Relaxed structures from a DFT study of interstitial P in SnO2 (P42/mnm)

They can include metastable forms and reference structures, such as a clean host or a free molecule. Learned potentials proposed many of the starting structures, and made any amorphous part.

A periodic cell (O48PSn24, charge +1), relaxed in r2SCAN:
73
Lattice="9.5187 0 0 0 9.5187 0 0 0 9.6027" pbc="T T T"
Sn 4.76 0.027 0.013
O 6.242 1.451 0.05
O 3.301 3.231 0.021
O 7.917 7.987 0.005
P 0.649 1.226 0.534
O 3.842 5.608 1.549
O 3.886 0.932 1.643
O 8.89 1.201 1.556
Sn 7.134 2.444 1.607
O 5.648 3.813 1.644
O 0.988 3.939 1.571
O 8.608 5.721 1.584
Sn 7.056 7.068 1.611
O 5.652 8.552 1.589
Sn 2.451 2.395 1.715
Sn 2.512 7.098 1.658
O 0.958 8.413 1.842
O 8.016 8.132 3.141
Sn 4.831 0.01 3.222
O 6.335 1.418 3.177
O 8.086 3.349 3.189
Sn 0.039 4.795 3.186
Sn 4.749 4.772 3.226
O 1.568 6.157 3.22
O 6.2 6.213 3.225
O 3.408 8.045 3.223
O 1.467 1.432 3.319
O 3.315 3.32 3.262
Sn 0.039 9.482 3.283
O 3.846 0.937 4.795
O 8.591 0.924 4.79
Sn 2.357 2.378 4.839
Sn 7.195 2.409 4.808
O 5.736 3.824 4.768
O 0.916 3.851 4.799
O 3.875 5.674 4.818
O 8.607 5.728 4.761
Sn 2.433 7.167 4.792
Sn 7.158 7.182 4.786
O 5.736 8.642 4.826
O 0.946 8.596 4.853
O 1.523 6.231 6.325
Sn 9.482 0.041 6.415
Sn 4.753 0.062 6.41
O 1.423 1.529 6.439
O 6.195 1.507 6.379
O 3.371 3.301 6.353
O 8.154 3.286 6.441
Sn 4.832 4.711 6.376
Sn 0.014 4.845 6.374
O 6.208 6.196 6.356
O 3.444 8.021 6.368
O 8.081 8.005 6.399
O 1.103 8.502 7.735
Sn 2.388 2.549 7.939
Sn 2.532 7.054 7.912
O 8.403 0.649 7.968
O 3.747 0.952 8.047
Sn 7.213 2.277 8.007
O 5.71 3.753 7.979
O 1.199 4.27 7.953
O 3.877 5.587 8.013
O 8.575 5.734 7.993
Sn 7.037 7.113 7.954
O 5.641 8.613 8.009
O 0.597 2.222 8.967
Sn 0.263 8.503 9.51
O 7.958 3.412 9.6
Sn 4.816 4.646 9.583
Sn 9.513 4.757 9.563
O 6.163 6.168 9.584
O 1.263 6.529 9.587
O 3.271 8.08 9.598

A periodic cell (O48PSn24, charge +3), relaxed in r2SCAN:
73
Lattice="9.5187 0 0 0 9.5187 0 0 0 9.6027" pbc="T T T"
O 6.16 1.435 0.042
O 1.394 1.502 0.254
O 3.786 0.645 1.579
O 8.896 1.241 1.583
P 0.779 2.034 1.575
Sn 7.08 2.447 1.575
Sn 3.734 2.573 1.578
O 0.775 3.565 1.571
O 5.461 3.73 1.57
O 3.868 5.701 1.576
O 8.635 5.659 1.574
Sn 2.37 7.1 1.576
Sn 7.163 7.091 1.575
O 0.862 8.549 1.572
O 5.709 8.494 1.575
O 1.397 1.505 2.897
O 6.154 1.44 3.11
O 8.017 3.33 3.156
Sn 9.44 4.816 3.247
O 1.44 6.165 3.17
O 6.302 6.192 3.189
O 3.285 7.988 3.189
O 8.011 8.065 3.167
Sn 4.801 9.354 3.209
O 3.28 3.467 3.265
Sn 4.762 4.942 3.266
Sn 0.022 9.306 3.272
O 3.778 0.919 4.691
O 8.629 0.936 4.704
O 0.871 3.765 4.732
O 5.686 3.832 4.739
Sn 2.405 2.427 4.798
Sn 7.105 2.351 4.767
O 8.589 5.715 4.829
Sn 2.372 7.095 4.81
Sn 7.143 7.155 4.827
O 0.986 8.598 4.84
O 5.684 8.58 4.831
O 3.864 5.733 4.859
Sn 4.673 0.035 6.379
Sn 9.503 0.072 6.376
O 6.169 1.444 6.376
O 1.462 1.485 6.377
O 8.054 3.247 6.376
O 3.334 3.319 6.374
Sn 4.824 4.723 6.375
Sn 9.504 4.699 6.376
O 1.449 6.14 6.374
O 6.243 6.189 6.376
O 3.27 8.084 6.376
O 8.083 8.119 6.377
O 3.859 5.728 7.894
O 8.588 5.713 7.927
Sn 2.372 7.094 7.94
Sn 7.141 7.153 7.927
O 0.984 8.595 7.908
O 5.682 8.578 7.921
O 8.63 0.937 8.05
Sn 7.104 2.349 7.984
Sn 2.408 2.429 7.953
O 0.876 3.768 8.013
O 5.686 3.831 8.009
O 3.778 0.918 8.07
O 3.275 3.465 9.491
Sn 9.444 4.813 9.503
Sn 4.759 4.939 9.486
Sn 0.021 9.304 9.476
Sn 4.8 9.353 9.548
O 8.023 3.323 9.595
O 1.442 6.163 9.581
O 6.299 6.19 9.565
O 3.284 7.985 9.563
O 8.01 8.062 9.584

A periodic cell (O48PSn24, charge +5), relaxed in r2SCAN:
73
Lattice="9.5187 0 0 0 9.5187 0 0 0 9.6027" pbc="T T T"
O 6.151 1.445 0.048
O 1.385 1.512 0.265
O 3.786 0.666 1.574
O 8.883 1.221 1.588
P 0.752 2.032 1.579
Sn 7.085 2.446 1.576
Sn 3.786 2.574 1.575
O 0.765 3.561 1.579
O 5.471 3.737 1.573
O 3.869 5.687 1.574
O 8.638 5.654 1.572
Sn 2.366 7.094 1.575
Sn 7.162 7.093 1.575
O 5.7 8.502 1.576
O 0.855 8.564 1.575
O 1.396 1.514 2.888
O 6.146 1.448 3.103
O 8.018 3.321 3.153
O 3.279 3.445 3.237
Sn 9.44 4.816 3.244
O 1.438 6.169 3.167
O 6.303 6.195 3.187
O 3.282 7.988 3.179
O 8.007 8.064 3.167
Sn 4.8 9.348 3.211
Sn 4.765 4.947 3.266
Sn 0.016 9.3 3.273
O 3.774 0.922 4.681
O 8.636 0.937 4.695
O 0.88 3.767 4.727
O 5.678 3.831 4.737
Sn 2.404 2.427 4.795
Sn 7.105 2.353 4.769
O 3.852 5.72 4.85
O 8.591 5.704 4.827
Sn 2.372 7.098 4.809
Sn 7.143 7.151 4.83
O 0.991 8.612 4.834
O 5.682 8.583 4.83
Sn 4.674 0.034 6.376
Sn 9.505 0.072 6.376
O 6.172 1.444 6.376
O 1.464 1.488 6.376
O 8.058 3.242 6.377
O 3.331 3.315 6.371
Sn 4.821 4.726 6.375
Sn 9.51 4.698 6.378
O 1.447 6.147 6.374
O 6.242 6.193 6.379
O 3.27 8.084 6.375
O 8.087 8.119 6.376
O 3.85 5.716 7.9
O 8.591 5.705 7.928
Sn 2.372 7.097 7.941
Sn 7.146 7.154 7.926
O 0.99 8.61 7.917
O 5.683 8.584 7.923
Sn 2.41 2.429 7.95
Sn 7.105 2.352 7.985
O 0.884 3.765 8.023
O 5.678 3.829 8.014
O 3.776 0.922 8.071
O 8.636 0.937 8.057
O 3.278 3.44 9.515
Sn 9.444 4.813 9.505
Sn 4.764 4.945 9.484
Sn 0.021 9.305 9.479
Sn 4.801 9.348 9.544
O 8.025 3.314 9.601
O 1.44 6.168 9.583
O 6.302 6.196 9.565
O 3.282 7.987 9.571
O 8.01 8.069 9.589

A periodic cell (O48PSn24, charge +2, atomic moments summing to 0.9 μB), relaxed in r2SCAN:
73
Lattice="9.5187 0 0 0 9.5187 0 0 0 9.6027" pbc="T T T"
Sn 9.17 0.075 0.023
O 1.445 1.399 0.006
O 3.354 3.289 0.001
Sn 4.803 4.769 0
Sn 9.491 4.76 0.002
O 1.422 6.239 0
O 6.155 6.29 0.009
O 8.067 7.969 0.019
O 3.47 0.678 1.226
O 1.341 8.84 1.165
Sn 7.135 2.464 1.622
O 0.959 3.905 1.592
O 5.736 3.914 1.598
O 3.816 5.634 1.593
O 8.554 5.61 1.607
O 5.755 8.603 1.649
O 8.508 0.937 1.662
Sn 2.418 2.537 1.651
Sn 2.354 6.994 1.655
Sn 7.145 7.057 1.65
O 6.087 1.507 3.134
O 1.469 1.538 3.157
O 3.436 3.267 3.215
O 8.09 3.26 3.226
Sn 9.492 4.732 3.229
Sn 4.797 4.793 3.224
O 1.341 6.274 3.229
O 6.181 6.265 3.244
O 3.306 8.012 3.167
O 8.154 8 3.175
Sn 4.763 9.451 3.223
Sn 0.032 0.035 3.25
O 3.767 0.855 4.738
O 8.533 0.901 4.809
Sn 2.411 2.383 4.79
Sn 7.086 2.353 4.788
O 0.998 3.865 4.798
O 5.737 3.882 4.797
O 8.559 5.641 4.807
O 3.78 5.659 4.805
Sn 2.368 7.144 4.814
Sn 7.21 7.169 4.817
O 5.764 8.623 4.793
O 1.015 8.671 4.875
Sn 0.016 0.077 6.38
O 1.472 1.517 6.437
O 6.138 1.521 6.433
O 3.437 3.25 6.375
O 8.115 3.258 6.359
Sn 9.499 4.73 6.378
Sn 4.804 4.792 6.375
O 1.344 6.256 6.387
O 6.207 6.264 6.379
O 3.313 7.989 6.447
Sn 4.752 9.483 6.353
O 8.21 8.02 6.47
Sn 2.423 2.535 7.948
O 5.788 8.591 7.94
O 8.541 0.925 7.955
Sn 7.152 2.471 7.955
O 0.96 3.893 8.011
O 5.741 3.915 7.997
O 3.819 5.62 8.01
O 8.56 5.611 8.005
Sn 2.359 6.987 7.952
Sn 7.162 7.062 7.981
O 3.441 0.688 8.426
O 1.31 8.851 8.371
P 2.391 0.003 9.597
O 6.23 1.558 9.583
O 8.142 3.238 9.594
O 3.337 8.127 9.59
Sn 5.127 9.453 9.581

A periodic cell (O48PSn24, charge +4, atomic moments summing to 0.9 μB), relaxed in r2SCAN:
73
Lattice="9.5187 0 0 0 9.5187 0 0 0 9.6027" pbc="T T T"
O 6.154 1.441 0.045
O 1.388 1.507 0.259
O 3.784 0.654 1.577
O 8.889 1.23 1.584
P 0.765 2.033 1.577
Sn 7.083 2.446 1.575
Sn 3.764 2.572 1.577
O 0.77 3.562 1.575
O 5.468 3.735 1.572
O 3.868 5.694 1.575
O 8.636 5.655 1.573
Sn 2.368 7.097 1.575
Sn 7.163 7.092 1.575
O 5.705 8.498 1.575
O 0.858 8.556 1.573
O 1.395 1.509 2.892
O 6.149 1.445 3.106
O 8.018 3.324 3.155
Sn 9.441 4.815 3.246
O 1.438 6.167 3.169
O 6.302 6.194 3.188
O 3.283 7.987 3.184
O 8.011 8.065 3.167
Sn 4.8 9.351 3.209
O 3.28 3.455 3.25
Sn 4.763 4.944 3.266
Sn 0.02 9.305 3.272
O 3.776 0.92 4.687
O 8.632 0.936 4.699
O 0.876 3.767 4.73
O 5.683 3.832 4.738
Sn 2.406 2.427 4.796
Sn 7.104 2.352 4.768
O 8.589 5.709 4.827
Sn 2.372 7.097 4.809
Sn 7.143 7.154 4.829
O 0.988 8.606 4.836
O 5.683 8.582 4.831
O 3.857 5.726 4.854
Sn 4.673 0.035 6.377
Sn 9.504 0.073 6.376
O 6.17 1.444 6.377
O 1.463 1.487 6.376
O 8.056 3.243 6.376
O 3.333 3.317 6.373
Sn 4.823 4.724 6.375
Sn 9.507 4.698 6.377
O 1.447 6.145 6.374
O 6.242 6.192 6.377
O 3.271 8.083 6.376
O 8.086 8.118 6.377
O 3.854 5.722 7.897
O 8.589 5.708 7.928
Sn 2.371 7.096 7.94
Sn 7.144 7.154 7.927
O 0.987 8.604 7.913
O 5.682 8.581 7.922
Sn 2.409 2.428 7.953
Sn 7.104 2.35 7.985
O 0.881 3.767 8.018
O 5.682 3.831 8.012
O 3.776 0.919 8.07
O 8.632 0.936 8.053
O 3.278 3.451 9.503
Sn 9.444 4.812 9.505
Sn 4.761 4.942 9.485
Sn 0.021 9.305 9.478
Sn 4.8 9.351 9.546
O 8.025 3.318 9.598
O 1.44 6.166 9.582
O 6.3 6.194 9.565
O 3.283 7.986 9.567
O 8.011 8.065 9.586

A periodic cell (O48PSn24, charge +3), relaxed in r2SCAN:
73
Lattice="9.5187 0 0 0 9.5187 0 0 0 9.6027" pbc="T T T"
O 1.485 1.449 0.026
O 6.281 1.385 0.029
O 7.922 3.342 0.017
O 3.269 3.364 0.03
O 6.324 6.109 0.031
O 3.45 8.012 0.098
O 7.962 8.146 0.062
O 3.898 0.938 1.622
O 8.601 1.065 1.619
Sn 2.38 2.386 1.619
Sn 7.089 2.39 1.619
O 0.868 3.819 1.621
O 5.59 3.769 1.622
O 4.141 5.893 1.623
O 8.886 5.871 1.62
Sn 1.304 6.835 1.62
Sn 7.153 7.086 1.62
P 3.628 7.397 1.622
O 5.23 8.225 1.62
O 0.759 8.717 1.618
O 3.453 8.009 3.143
Sn 9.445 0.109 3.239
O 1.487 1.449 3.216
O 6.283 1.386 3.211
O 7.923 3.342 3.222
O 3.268 3.361 3.214
O 6.324 6.111 3.212
O 7.962 8.145 3.18
Sn 4.77 0.105 3.295
Sn 9.466 4.593 3.31
Sn 4.824 4.695 3.28
O 1.419 6.001 3.426
O 0.929 8.557 4.741
Sn 2.372 2.38 4.841
O 3.894 5.731 4.792
O 8.577 5.667 4.821
Sn 2.363 7.089 4.844
Sn 7.15 7.137 4.828
O 5.657 8.56 4.809
O 3.828 0.938 4.85
O 8.614 0.948 4.868
Sn 7.123 2.346 4.861
O 0.816 3.687 4.883
O 5.639 3.751 4.862
O 1.525 1.363 6.424
O 6.211 1.382 6.421
O 7.988 3.329 6.422
O 3.249 3.364 6.425
Sn 4.747 4.777 6.42
Sn 9.473 4.751 6.423
O 1.464 6.15 6.423
O 6.218 6.213 6.424
O 3.262 8.056 6.421
O 8.093 8.055 6.423
Sn 0.064 9.467 6.421
Sn 4.752 9.469 6.422
O 3.828 0.934 7.996
O 8.613 0.948 7.973
Sn 7.122 2.344 7.981
Sn 2.373 2.378 8.009
O 0.817 3.686 7.961
O 5.637 3.751 7.982
O 8.58 5.67 8.026
Sn 2.366 7.089 7.999
Sn 7.15 7.137 8.019
O 5.659 8.561 8.035
O 3.899 5.733 8.054
O 0.93 8.555 8.101
O 1.422 5.998 9.417
Sn 9.467 4.59 9.535
Sn 4.77 0.103 9.551
Sn 9.445 0.11 9.599
Sn 4.825 4.693 9.567

A periodic cell (O96PSn48, charge +3), relaxed in r2SCAN:
145
Lattice="-9.5187 -9.5187 0 9.5187 -9.5187 0 0 -9.5187 9.6027" pbc="T T T"
Sn -0.006 -19.031 0.009
O 1.455 -17.561 0
O -1.525 -15.734 0.005
O 3.262 -15.65 0.011
Sn -4.741 -14.283 0.011
O -3.219 -12.875 0.034
O -6.225 -10.959 0.013
O 7.955 -10.902 0.048
Sn -4.767 -9.513 0.007
O 1.486 -8.069 0.004
O 6.28 -8.119 0.009
Sn 0.006 -4.776 0.004
O 1.465 -3.326 0.016
O 3.459 -11.029 0.078
O -0.898 -18.065 1.601
Sn -2.387 -16.672 1.6
Sn 2.379 -16.657 1.601
O -3.846 -15.251 1.6
O 0.904 -15.176 1.601
O -5.653 -13.345 1.6
O -0.636 -13.158 1.6
O 4.13 -13.128 1.601
Sn 1.278 -12.186 1.6
Sn 7.164 -11.988 1.601
Sn -7.139 -11.904 1.6
Sn -2.388 -11.848 1.6
P 3.633 -11.628 1.602
O 5.242 -10.791 1.601
O -8.621 -10.457 1.601
O -3.844 -10.434 1.601
O 0.797 -10.289 1.6
O -5.671 -8.56 1.6
O 3.888 -8.596 1.601
O -0.961 -8.507 1.601
Sn -2.416 -7.107 1.6
Sn 2.393 -7.121 1.601
O -3.9 -5.687 1.601
O 0.915 -5.708 1.6
O -0.896 -3.849 1.601
O 3.46 -11.029 3.125
O -1.563 -20.421 3.153
Sn -0.006 -19.031 3.192
O -3.239 -17.637 3.192
O 1.456 -17.561 3.201
O -6.191 -15.749 3.205
O -1.525 -15.734 3.196
O 3.262 -15.649 3.19
Sn -4.742 -14.283 3.19
O -3.219 -12.875 3.167
O 6.255 -12.868 3.224
O -8.053 -12.846 3.185
O -6.226 -10.959 3.188
O -1.434 -10.956 3.202
Sn -4.768 -9.512 3.194
Sn -0.067 -9.401 3.228
O -3.313 -8.056 3.205
O 1.486 -8.069 3.197
O -1.5 -6.184 3.208
Sn 0.007 -4.777 3.197
Sn -0.038 -14.428 3.301
Sn 4.822 -14.331 3.271
Sn 4.777 -9.407 3.281
O 1.4 -12.983 3.429
O 0.958 -10.439 4.748
O -0.91 -22.842 4.774
Sn -2.368 -21.399 4.809
O 0.905 -19.985 4.777
O -5.704 -18.114 4.841
O -0.91 -18.108 4.804
O 3.845 -18.102 4.79
Sn -2.377 -16.675 4.839
Sn 2.39 -16.667 4.812
Sn 7.126 -16.664 4.805
Sn -7.144 -16.639 4.809
O -3.84 -15.232 4.789
O -0.955 -13.395 4.826
O -5.654 -13.333 4.775
O 3.87 -13.315 4.796
Sn -7.142 -11.908 4.768
Sn -2.369 -11.907 4.797
O -3.84 -10.467 4.775
O 5.672 -10.443 4.81
O -0.92 -8.57 4.848
O 0.903 -5.705 4.789
O 0.868 -15.302 4.88
O 5.666 -15.234 4.857
Sn 2.363 -11.929 4.867
Sn -0.024 -23.796 6.363
O 1.459 -22.368 6.359
O -1.437 -20.491 6.413
O 3.288 -20.492 6.388
Sn -4.755 -19.06 6.437
Sn 0.035 -19.056 6.395
Sn 4.761 -19.059 6.367
O -3.307 -17.611 6.406
O 1.49 -17.619 6.41
O 6.211 -17.611 6.397
O -6.228 -15.703 6.403
O -1.483 -15.723 6.418
O 3.29 -15.703 6.401
O 8.036 -15.723 6.385
Sn -4.758 -14.263 6.37
Sn -0.025 -14.276 6.441
Sn 4.76 -14.263 6.433
O -3.299 -12.815 6.401
O 1.458 -12.849 6.445
O 6.218 -12.814 6.402
O -1.439 -10.971 6.391
O 3.289 -10.974 6.415
Sn 0.034 -9.538 6.409
O 1.491 -8.101 6.394
O 0.868 -24.822 7.924
Sn 2.363 -21.448 7.937
O -3.853 -15.234 7.947
O -0.955 -22.916 7.978
O 3.871 -22.833 8.007
Sn -2.369 -21.426 8.006
O -3.838 -19.985 8.029
O 5.668 -19.963 7.993
O -5.673 -18.103 8.014
O -0.92 -18.088 7.956
O 3.814 -18.113 7.962
O 8.608 -18.108 8
Sn -7.128 -16.668 7.992
Sn -2.392 -16.664 7.998
Sn 7.141 -16.675 7.964
Sn 2.373 -16.639 7.995
O 0.902 -15.223 8.015
O 5.679 -15.232 8.015
O -0.911 -13.322 8.03
O 3.864 -13.333 8.029
Sn -2.37 -11.88 7.995
Sn 2.377 -11.908 8.036
O 0.904 -10.467 8.027
O 0.959 -19.957 8.056
O 1.401 -22.503 9.374
Sn -0.038 -23.947 9.502
Sn 4.775 -18.925 9.523
Sn -4.697 -14.331 9.533
O -1.433 -20.475 9.601
Sn -0.067 -18.92 9.575
O -3.314 -17.574 9.598
O -1.5 -15.702 9.596
O 3.328 -15.75 9.598
O -3.264 -12.868 9.58

A periodic cell (O96PSn48, charge +5), relaxed in r2SCAN:
145
Lattice="-9.5187 -9.5187 0 9.5187 -9.5187 0 0 -9.5187 9.6027" pbc="T T T"
O -1.457 -15.726 0.016
O 1.476 -12.894 0.014
O -1.428 -11.025 0.002
O 7.998 -10.952 0.014
Sn 4.745 -9.532 0.004
O 1.43 -8.071 0.003
O 6.284 -8.121 0.036
O -6.132 -6.179 0.015
O 3.276 -6.206 0.005
O -3.568 -7.942 0.155
O 1.378 -17.537 0.272
O -0.618 -17.788 1.597
P 0.783 -17.01 1.599
Sn -2.503 -16.557 1.6
O 0.801 -15.488 1.598
O -3.894 -15.159 1.6
O -5.714 -13.358 1.6
O -0.866 -13.409 1.6
O 3.853 -13.319 1.601
Sn -7.178 -11.962 1.6
Sn -2.347 -11.955 1.6
Sn 2.363 -11.887 1.6
Sn 7.106 -11.909 1.601
O -8.673 -10.462 1.6
O -3.79 -10.505 1.6
O 0.91 -10.468 1.6
O 5.653 -10.476 1.6
O -5.825 -8.92 1.601
O -0.957 -8.672 1.6
O 3.844 -8.586 1.601
Sn -2.228 -7.151 1.601
Sn -5.295 -7.071 1.599
Sn 2.362 -7.141 1.6
O 0.861 -5.704 1.601
O -3.869 -5.642 1.601
O -0.982 -3.853 1.6
O 1.374 -17.536 2.927
O -3.565 -7.943 3.047
O -1.519 -20.471 3.186
O -3.232 -17.641 3.164
O -6.243 -15.725 3.195
O -1.454 -15.728 3.183
O 3.387 -15.699 3.184
Sn -4.795 -14.264 3.205
O 1.476 -12.893 3.187
O -8.141 -12.792 3.211
O -3.298 -12.835 3.207
O 6.233 -12.791 3.221
O -6.258 -11.053 3.207
O -1.429 -11.024 3.199
O 3.289 -11 3.211
Sn -4.746 -9.72 3.229
Sn 0.008 -9.545 3.202
Sn 4.745 -9.531 3.197
O 1.43 -8.071 3.197
O -1.494 -6.229 3.223
Sn -0.028 -4.759 3.203
Sn 0.008 -19.235 3.305
Sn -0.052 -14.231 3.27
Sn 4.733 -14.085 3.289
O 3.775 -18.152 4.722
Sn -2.395 -21.405 4.844
O -0.876 -18.11 4.759
Sn -2.386 -16.678 4.792
Sn 7.068 -16.651 4.804
Sn 2.442 -16.609 4.803
O 0.924 -15.257 4.756
O -3.835 -15.227 4.767
O 5.671 -15.16 4.793
O -5.694 -13.37 4.803
O 8.565 -13.357 4.798
Sn -7.153 -11.959 4.831
Sn -2.365 -11.902 4.807
Sn 2.345 -11.884 4.813
O -3.807 -10.431 4.839
O 0.908 -10.431 4.808
O 5.671 -10.437 4.807
O -1.009 -8.604 4.752
O 3.826 -8.587 4.786
Sn 2.369 -7.141 4.789
O 0.909 -5.694 4.788
O 0.979 -19.953 4.865
O -0.932 -13.368 4.854
O 3.801 -13.326 4.881
Sn -0.012 -23.839 6.375
O 1.427 -22.373 6.418
O -1.445 -20.469 6.401
O 3.284 -20.495 6.392
Sn -4.809 -19.031 6.39
Sn -0.021 -18.986 6.438
Sn 4.71 -19.031 6.413
O -3.347 -17.579 6.407
O 1.453 -17.555 6.368
O 6.171 -17.579 6.396
O -1.462 -15.776 6.4
O 8.056 -15.776 6.404
O -6.195 -15.74 6.394
O 3.324 -15.74 6.409
Sn -4.736 -14.294 6.363
Sn -0.012 -14.32 6.427
Sn 4.782 -14.292 6.44
O 1.429 -12.856 6.385
O -3.309 -12.822 6.382
O 6.209 -12.821 6.421
O 3.283 -10.975 6.412
O -1.447 -10.95 6.402
Sn -0.023 -9.467 6.365
O 1.454 -8.039 6.435
O -0.932 -22.887 7.949
O 3.8 -22.846 7.922
O 0.975 -10.437 7.937
O 0.924 -24.775 8.046
Sn -2.364 -21.421 7.996
Sn 2.344 -21.404 7.99
O 5.671 -19.956 7.997
O -3.806 -19.948 7.965
O 0.909 -19.949 7.995
O 3.825 -18.106 8.017
O 8.643 -18.109 8.045
Sn -2.451 -16.652 7.999
Sn 2.369 -16.66 8.014
Sn 7.131 -16.678 8.011
Sn -7.078 -16.609 8.001
O -3.847 -15.16 8.011
O 0.911 -15.212 8.015
O 5.683 -15.226 8.036
O -0.953 -13.356 8.005
O 3.825 -13.369 8.001
Sn 2.364 -11.96 7.972
Sn -2.395 -11.886 7.96
O -5.743 -18.151 8.082
O -1.01 -18.124 8.051
Sn -0.052 -23.749 9.533
Sn 4.732 -23.602 9.514
Sn 0.007 -9.717 9.498
O -3.298 -22.354 9.596
O -6.261 -20.569 9.595
O 3.289 -20.52 9.592
Sn -4.747 -19.24 9.574
Sn 0.009 -19.063 9.601
O -1.493 -15.749 9.581
Sn -0.028 -14.279 9.6
Sn 4.723 -14.264 9.598
O -3.285 -12.791 9.582
O 1.378 -12.793 9.593

A periodic cell (O96PSn48, charge +4, atomic moments summing to 0.9 μB), relaxed in r2SCAN:
145
Lattice="-9.5187 -9.5187 0 9.5187 -9.5187 0 0 -9.5187 9.6027" pbc="T T T"
O -1.463 -15.722 0.014
O 1.475 -12.894 0.013
O -1.428 -11.026 0.002
O 7.996 -10.953 0.013
Sn 0.008 -9.545 0
Sn 4.745 -9.534 0.004
O 1.431 -8.075 0.004
O 6.284 -8.126 0.035
O -6.144 -6.174 0.013
O 3.275 -6.206 0.005
O -3.572 -7.941 0.154
O 1.375 -17.544 0.268
O -0.623 -17.781 1.591
P 0.781 -17.013 1.596
Sn -2.502 -16.564 1.599
O 0.802 -15.491 1.597
O -3.898 -15.167 1.601
O -5.715 -13.362 1.6
O -0.865 -13.409 1.6
O 3.849 -13.315 1.6
Sn -7.177 -11.963 1.601
Sn -2.344 -11.956 1.601
Sn 2.362 -11.886 1.6
Sn 7.107 -11.913 1.601
O -8.673 -10.469 1.6
O -3.778 -10.501 1.6
O 0.908 -10.469 1.601
O 5.649 -10.483 1.6
O -5.818 -8.92 1.601
O -0.958 -8.672 1.601
O 3.847 -8.583 1.6
Sn -5.316 -7.069 1.597
Sn -2.227 -7.146 1.602
Sn 2.362 -7.142 1.601
O -3.872 -5.652 1.601
O 0.867 -5.703 1.601
O -0.976 -3.851 1.601
O 1.369 -17.544 2.924
O -3.565 -7.944 3.051
O -1.521 -20.472 3.188
O -3.232 -17.647 3.164
O -6.244 -15.725 3.196
O -1.459 -15.726 3.184
O 3.377 -15.695 3.185
Sn -4.796 -14.266 3.205
O 1.475 -12.894 3.187
O -8.141 -12.795 3.212
O -3.3 -12.838 3.205
O 6.236 -12.798 3.221
O -6.252 -11.062 3.21
O -1.428 -11.025 3.2
O 3.286 -10.997 3.212
Sn -4.746 -9.723 3.228
Sn 0.007 -9.545 3.202
Sn 4.745 -9.533 3.197
O 1.431 -8.075 3.197
O -1.488 -6.232 3.225
Sn -0.027 -4.762 3.204
Sn 0.011 -19.241 3.308
Sn -0.051 -14.234 3.271
Sn 4.73 -14.089 3.286
O 3.777 -18.157 4.725
Sn -2.396 -21.409 4.844
O -0.876 -18.11 4.759
Sn -2.386 -16.681 4.794
Sn 7.063 -16.656 4.801
Sn 2.442 -16.614 4.803
O 0.92 -15.261 4.759
O -3.837 -15.232 4.766
O 5.669 -15.163 4.792
O -5.693 -13.374 4.805
O 8.565 -13.359 4.799
Sn -7.153 -11.964 4.832
Sn -2.365 -11.905 4.807
Sn 2.343 -11.887 4.814
O -3.804 -10.435 4.839
O 0.906 -10.435 4.808
O 5.667 -10.444 4.806
O -1.012 -8.608 4.75
O 3.827 -8.586 4.785
Sn 2.37 -7.142 4.79
O 0.911 -5.697 4.788
O 0.982 -19.956 4.871
O -0.935 -13.369 4.854
O 3.802 -13.324 4.88
Sn -0.014 -23.843 6.375
O 1.426 -22.378 6.418
O -1.446 -20.472 6.4
O 3.284 -20.497 6.393
Sn -4.81 -19.034 6.39
Sn -0.025 -18.986 6.44
Sn 4.71 -19.034 6.414
O -3.348 -17.585 6.405
O 1.452 -17.558 6.372
O 6.171 -17.584 6.398
O -1.465 -15.778 6.403
O 8.053 -15.777 6.401
O -6.196 -15.742 6.396
O 3.323 -15.741 6.41
Sn -4.737 -14.299 6.365
Sn -0.014 -14.324 6.428
Sn 4.782 -14.298 6.439
O 1.426 -12.86 6.385
O -3.309 -12.828 6.381
O 6.209 -12.827 6.422
O -1.445 -10.954 6.405
O 3.284 -10.98 6.411
Sn -0.025 -9.468 6.363
O 1.451 -8.041 6.43
O -0.934 -22.886 7.948
O 3.802 -22.841 7.921
O 0.981 -10.437 7.933
O 0.919 -24.779 8.044
Sn -2.365 -21.424 7.996
Sn 2.342 -21.405 7.989
O -3.803 -19.953 7.965
O 0.906 -19.953 7.996
O 5.668 -19.962 7.997
O 3.826 -18.106 8.018
O 8.641 -18.11 8.043
Sn -2.457 -16.656 8.003
Sn 2.369 -16.661 8.014
Sn 7.132 -16.68 8.009
Sn -7.081 -16.616 8.002
O -3.849 -15.162 8.012
O 0.911 -15.216 8.017
O 5.681 -15.231 8.036
O -0.954 -13.359 8.004
O 3.826 -13.373 7.999
Sn 2.365 -11.965 7.972
Sn -2.397 -11.892 7.96
O -5.743 -18.157 8.079
O -1.013 -18.127 8.054
Sn -0.053 -23.752 9.531
Sn 4.728 -23.605 9.516
Sn 0.01 -9.722 9.495
O -3.299 -22.357 9.598
O -6.253 -20.58 9.594
O 3.286 -20.516 9.592
Sn -4.747 -19.243 9.575
O -1.489 -15.752 9.581
Sn -0.028 -14.282 9.6
Sn 4.723 -14.267 9.598
O -3.283 -12.798 9.583
O 1.377 -12.796 9.592
